Crystal record: Na2LuCoF7 (Imma)

The starting structure is that of Na2MgScF7 (Imma), with Mg replaced by Co, and Sc replaced by Lu.

VASP relaxed the atoms and the lattice in PBE+U, with PBE PAW potentials (F, Na_pv, Co, Lu_3), a 520 eV cutoff, Gaussian smearing of 0.05 eV, U = 3.32 eV on Co d and 4×4×4 k-points along the computed cell's own vectors. r2SCAN was run once at that geometry, with no U, from the same starting spins. The spins are collinear and spin–orbit coupling is left out, so no moment has an orbital part. An atom's moment is the part within a sphere round it, so the atoms' moments needn't add up to the cell's. In a test, such moments on V to Ni lay typically 0.2 to 0.4 μB from measured ordered moments. In a test, a search of spin orders like the one below ended with antiparallel spins for three in four known antiferromagnets, and with parallel ones for seven in eight ferromagnets.

Computing times, on virtual CPUs of a shared Intel Xeon server
Method | k-points | Work | Runs | Total CPU time
PBE+U (VASP) | 4×4×4 | 1 cell of 22 atoms, relaxed | 5 | 19 h
r2SCAN (VASP) | 4×4×4 | 1 cell of 22 atoms, fixed geometry | 1 | 9.1 h
A total includes any relaxation, mostly from another method's geometry, and further runs for band edges, spin states, other properties or references, whose cells and meshes can differ.

A machine-learned potential finds that the relaxed structure, once disturbed, distorts and gains about 9 meV per atom or more. With the Lu_3 pseudopotential, Lu's bonds to O and F come out up to about 1% shorter than in all-electron runs with the same functional, and volumes up to 4% smaller. The PBE+U formation energy is against the pure elements, each relaxed by the same method but with no U on Co. It includes the fitted corrections of Wang et al. (2021) that the Materials Project uses: −0.462 eV for each F and −1.638 eV for each Co. In a test on known compounds, such values lay typically 0.05 eV per atom from measured enthalpies, and over 0.18 in one case of ten. It doesn't show whether the crystal is stable against other compounds.

The crystal is orthorhombic (Imma). Its 22-atom cell in JSON:
{"lattice_angstrom": [[-3.789, 5.4191, 3.8795], [3.789, -5.4191, 3.8795], [3.789, 5.4191, -3.8795]], "species": ["F", "F", "F", "F", "F", "F", "F", "F", "F", "F", "F", "F", "F", "F", "Na", "Na", "Na", "Na", "Co", "Co", "Lu", "Lu"], "fractional": [[0.3376, 0.7399, 0.5977], [0.6421, 0.7399, 0.9023], [0.0577, 0.6532, 0.8325], [0.3207, 0.2252, 0.6675], [0.3207, 0.6532, 0.0955], [0.0577, 0.2252, 0.4045], [0.9423, 0.7748, 0.5955], [0.6793, 0.3468, 0.9045], [0.6793, 0.7748, 0.3325], [0.9423, 0.3468, 0.1675], [0.0717, 0.8217, 0.25], [0.6624, 0.2601, 0.4023], [0.3579, 0.2601, 0.0977], [0.9283, 0.1783, 0.75], [0.5, 0.0, 0.5], [0.0, 0.0, 0.0], [0.5, 0.5, 0.5], [0.5, 0.0, 0.0], [0.0, 0.0, 0.5], [0.0, 0.5, 0.0], [0.0, 0.5, 0.5], [0.5, 0.5, 0.0]]}

Spin moments in μB, in the same order of atoms:
PBE+U: 0.00 0.00 −0.02 0.02 −0.02 0.02 0.02 −0.02 0.02 −0.02 0.00 0.00 0.00 0.00 0.00 0.00 0.00 0.00 2.78 −2.78 0.00 0.00
r2SCAN: 0.00 0.00 −0.03 0.03 −0.03 0.03 0.03 −0.03 0.03 −0.03 0.00 0.00 0.00 0.00 0.00 0.00 0.00 0.00 2.75 −2.75 0.00 0.00

Net spin moment of the 22-atom cell: PBE+U gives 0.00 μB, r2SCAN gives 0.00 μB
Formation energy: PBE+U gives −3.369 eV/atom
Volume: PBE+U gives 14.48 Å³ per atom

In PBE+U the state given has antiparallel spins that cancel, and a gap at the computed k-points. Its spins started with sizes of 4 μB on Co. The crystal was first relaxed from a start with parallel spins, and one other pattern of signs was then tried at that geometry. That lay 20 meV per atom of Co below the first state, so it was relaxed in its turn and is the one given. The first had parallel spins, with a net moment of 6.00 μB for this cell. An order that wasn't tried may lie lower. The relaxation kept the symmetry of the atoms and their starting spins. Any distortions of under 0.02 Å were then averaged out.